Relaxed structures: CdZn2Se3

The Zn and Cd atoms of CdZn2Se3 were arranged in different patterns on the sites that they share. All patterns used one cell of 12 atoms with 6 of these sites, and the atoms and the lattice relaxed.

CdZn2Se3 (Cm), Imm2 order, relaxed in PBE (VASP):
{"group": "Cm", "cell": {"a": 7.221, "b": 12.485, "c": 4.147, "beta": 125.04}, "sites": [["Cd", "2a", 0.0026, 0.5, 0.0024], ["Se", "2a", 0.2199, 0, 0.2198], ["Se", "4b", 0.2637, 0.3245, 0.2638], ["Zn", "4b", 0, 0.1694, 0.0001]]}

CdZn2Se3 (Cc), relaxed in PBE (VASP):
{"group": "Cc", "cell": {"a": 7.205, "b": 12.515, "c": 7.188, "beta": 109.2}, "sites": [["Cd", "4a", 0.0798, 0.0866, 0.9983], ["Se", "4a", 0.187, 0.4184, 0.3674], ["Se", "4a", 0.2138, 0.2609, 0.869], ["Se", "4a", 0.2167, 0.0933, 0.3901], ["Zn", "4a", 0.08, 0.4168, 0.9998], ["Zn", "4a", 0.081, 0.2543, 0.5005]]}

CdZn2Se3 (Cm), Cm order, relaxed in PBE (VASP):
{"group": "Cm", "cell": {"a": 7.208, "b": 12.495, "c": 7.223, "beta": 109.39}, "sites": [["Cd", "4b", 0.3323, 0.1676, 0.0032], ["Se", "2a", 0.4556, 0.5, 0.3699], ["Se", "2a", 0.4677, 0, 0.864], ["Se", "4b", 0.444, 0.3428, 0.8626], ["Se", "4b", 0.4602, 0.168, 0.3938], ["Zn", "2a", 0.3299, 0, 0.4993], ["Zn", "2a", 0.3305, 0.5, 0.0003], ["Zn", "4b", 0.3299, 0.3369, 0.4987]]}
